Relaxed structures: TaNb3As2P2

Biaxial strain was applied to TaNb3As2P2 in the (001) plane. Positive strain is tensile. Indices refer to the conventional cell of the ordered crystal (Pmm2). The atoms and the rest of the lattice relaxed, so that the only stress is the imposed one.

TaNb3As2P2 (Pmm2), relaxed in r2SCAN (VASP):
{"group": "Pmm2", "cell": {"a": 3.388, "b": 3.396, "c": 11.613}, "sites": [["As", "1b", 0, 0.5, 0.6708], ["As", "1d", 0.5, 0.5, 0.4141], ["Nb", "1b", 0, 0.5, 0.2421], ["Nb", "1c", 0.5, 0, 0.7582], ["Nb", "1d", 0.5, 0.5, 0.9999], ["P", "1a", 0, 0, 0.9204], ["P", "1c", 0.5, 0, 0.1635], ["Ta", "1a", 0, 0, 0.5005]]}

TaNb3As2P2 (Pmm2), -1.2% biaxial strain in the (001) plane, relaxed in r2SCAN (VASP):
{"group": "Pmm2", "cell": {"a": 3.348, "b": 3.355, "c": 11.745}, "sites": [["As", "1b", 0, 0.5, 0.6703], ["As", "1d", 0.5, 0.5, 0.4133], ["Nb", "1b", 0, 0.5, 0.2424], ["Nb", "1c", 0.5, 0, 0.7589], ["Nb", "1d", 0.5, 0.5, 0.0004], ["P", "1a", 0, 0, 0.9202], ["P", "1c", 0.5, 0, 0.163], ["Ta", "1a", 0, 0, 0.5012]]}

TaNb3As2P2 (Pmm2), -1.2% biaxial strain in the (001) plane, relaxed in PBEsol (VASP):
{"group": "Pmm2", "cell": {"a": 3.33, "b": 3.338, "c": 11.605}, "sites": [["As", "1b", 0, 0.5, 0.671], ["As", "1d", 0.5, 0.5, 0.4128], ["Nb", "1b", 0, 0.5, 0.2417], ["Nb", "1c", 0.5, 0, 0.7592], ["Nb", "1d", 0.5, 0.5, 0.0001], ["P", "1a", 0, 0, 0.9208], ["P", "1c", 0.5, 0, 0.163], ["Ta", "1a", 0, 0, 0.501]]}

TaNb3As2P2 (Pmm2), -2.4% biaxial strain in the (001) plane, relaxed in r2SCAN (VASP):
{"group": "Pmm2", "cell": {"a": 3.307, "b": 3.315, "c": 11.889}, "sites": [["As", "1b", 0, 0.5, 0.6697], ["As", "1d", 0.5, 0.5, 0.4124], ["Nb", "1b", 0, 0.5, 0.2427], ["Nb", "1c", 0.5, 0, 0.7596], ["Nb", "1d", 0.5, 0.5, 0.0009], ["P", "1a", 0, 0, 0.9198], ["P", "1c", 0.5, 0, 0.1624], ["Ta", "1a", 0, 0, 0.5018]]}

TaNb3As2P2 (Pmm2), -2.4% biaxial strain in the (001) plane, relaxed in PBEsol (VASP):
{"group": "Pmm2", "cell": {"a": 3.29, "b": 3.298, "c": 11.757}, "sites": [["As", "1b", 0, 0.5, 0.6703], ["As", "1d", 0.5, 0.5, 0.4118], ["Nb", "1b", 0, 0.5, 0.2421], ["Nb", "1c", 0.5, 0, 0.76], ["Nb", "1d", 0.5, 0.5, 0.0008], ["P", "1a", 0, 0, 0.9203], ["P", "1c", 0.5, 0, 0.1623], ["Ta", "1a", 0, 0, 0.5018]]}

TaNb3As2P2 (Pmm2), -3.6% biaxial strain in the (001) plane, relaxed in r2SCAN (VASP):
{"group": "Pmm2", "cell": {"a": 3.267, "b": 3.274, "c": 12.043}, "sites": [["As", "1b", 0, 0.5, 0.6691], ["As", "1d", 0.5, 0.5, 0.4115], ["Nb", "1b", 0, 0.5, 0.2431], ["Nb", "1c", 0.5, 0, 0.7605], ["Nb", "1d", 0.5, 0.5, 0.0016], ["P", "1a", 0, 0, 0.9194], ["P", "1c", 0.5, 0, 0.1617], ["Ta", "1a", 0, 0, 0.5025]]}

TaNb3As2P2 (Pmm2), -3.6% biaxial strain in the (001) plane, relaxed in PBEsol (VASP):
{"group": "Pmm2", "cell": {"a": 3.25, "b": 3.257, "c": 11.921}, "sites": [["As", "1b", 0, 0.5, 0.6696], ["As", "1d", 0.5, 0.5, 0.4108], ["Nb", "1b", 0, 0.5, 0.2426], ["Nb", "1c", 0.5, 0, 0.761], ["Nb", "1d", 0.5, 0.5, 0.0016], ["P", "1a", 0, 0, 0.9199], ["P", "1c", 0.5, 0, 0.1615], ["Ta", "1a", 0, 0, 0.5026]]}

TaNb3As2P2 (Pmm2), -3.6% biaxial strain in the (001) plane, other dimensions held, relaxed in r2SCAN (VASP):
{"group": "Pmm2", "cell": {"a": 3.267, "b": 3.274, "c": 11.613}, "sites": [["As", "1b", 0, 0.5, 0.67], ["As", "1d", 0.5, 0.5, 0.4123], ["Nb", "1b", 0, 0.5, 0.2426], ["Nb", "1c", 0.5, 0, 0.7594], ["Nb", "1d", 0.5, 0.5, 0.0007], ["P", "1a", 0, 0, 0.9202], ["P", "1c", 0.5, 0, 0.1627], ["Ta", "1a", 0, 0, 0.5016]]}

TaNb3As2P2 (Pmm2), -3.6% biaxial strain in the (001) plane, other dimensions held, relaxed in PBEsol (VASP):
{"group": "Pmm2", "cell": {"a": 3.25, "b": 3.257, "c": 11.467}, "sites": [["As", "1b", 0, 0.5, 0.6706], ["As", "1d", 0.5, 0.5, 0.4118], ["Nb", "1b", 0, 0.5, 0.2419], ["Nb", "1c", 0.5, 0, 0.7597], ["Nb", "1d", 0.5, 0.5, 0.0005], ["P", "1a", 0, 0, 0.9208], ["P", "1c", 0.5, 0, 0.1627], ["Ta", "1a", 0, 0, 0.5014]]}
